Crystal record: RbGeBiI6 (P312)

This crystal was built from CsGeBiBr6 (P312) by replacing Br by I, then replacing Cs by Rb.

Structure relaxed by HSE06 in our DFT code. Also run on that structure: r2SCAN+D3(BJ) (GPAW). Relaxed separately: r2SCAN (our DFT code) and the machine-learned potential PET-OMat-S+D3(BJ).

Computing times, on virtual CPUs of a shared AMD EPYC server
Method | k-points | One run
HSE06 (our DFT code) | 4×4×3 | 96 s on 4 CPUs
HSE06 (VASP) | 2×2×2 | not given
r2SCAN (our DFT code) | 4×4×3 | 86 s on 1 CPU
r2SCAN+D3(BJ) (GPAW) | 4×4×3 | not given
MS0 (VASP) | 4×4×3 | not given
B1WC (VASP) | 2×2×2 | not given
HSE06+BSE (VASP) | 4×4×3 | not given
PET-OMat-S+D3(BJ) | n/a | under 1 s on 1 CPU
One run is the wall time to compute the 9-atom cell from scratch, at fixed geometry with those k-points, plus any analysis of its bands, orbitals and charges, which differs between methods. Semilocal runs correct the energies, forces and stresses of HSE06 (VASP) for a coarse k-mesh, and a single run's time leaves them out. The time of a method with +BSE in its name includes its semilocal bands and screening, but not the run whose gap it borrows.

Spin-orbit coupling is left out of the properties listed below, though the crystal holds Bi and I. The formation energy's elemental references include the I2 molecule.

The crystal is trigonal (P312). Its primitive cell in extended XYZ format, in Å:
9
Lattice="7.8389 0 0 -3.9194 6.7887 0 0 0 8.243" pbc="T T T"
Ge 3.919 2.263 4.122
I 2.901 0.046 5.897
I 6.349 2.489 5.897
I 2.509 4.253 5.897
I 5.33 4.253 2.346
I 4.938 0.046 2.346
I 1.49 2.489 2.346
Rb 0 0 0
Bi 0 4.526 4.122

Rb has 6 I at 3.73 Å; Ge has 6 I at 3.02 Å; Bi has 6 I at 3.09 Å.

Band gap (eV): HSE06 gives 3.05, r2SCAN gives 2.66, r2SCAN+D3(BJ) gives 2.69
Formation energy (eV/atom): HSE06 gives −0.785, r2SCAN gives −0.868, PET-OMat-S+D3(BJ) gives −0.927
Volume per atom (Å³): HSE06 gives 48.74, r2SCAN gives 47.74, PET-OMat-S+D3(BJ) gives 45.03
Bulk modulus (GPa): PET-OMat-S+D3(BJ) gives 13
Harmonic-mean electron mass (m_e): HSE06 gives 0.561, r2SCAN gives 0.609
Harmonic-mean hole mass (m_e): HSE06 gives 6.74, r2SCAN gives 6.11

In HSE06 the gap is indirect; the conduction edge is mainly Bi p and I p. Excitons were added by the Bethe-Salpeter equation (HSE06+BSE, in VASP), on r2SCAN bands moved rigidly to the gap of HSE06. In tests, such excitons' binding energies lay 10 to 90% above those of published calculations. The ions are held still. In a polar crystal their screening weakens the real binding, at times severalfold if it is well under 1 eV. HSE06's gap is often 1 to 3 eV too narrow in a wide-gap crystal, and about 1 eV in a thin film, which puts the excitons too low by as much, and an index up to 15% too high. In HSE06+BSE, the lowest direct exciton's binding energy is 0.71 eV and the lowest bright exciton's energy is 2.54 eV. The binding energy counts from the smallest direct gap, and that exciton is dark or weak.

At 0 K, PBEsol in our DFT code finds a vibration that is very soft or unstable.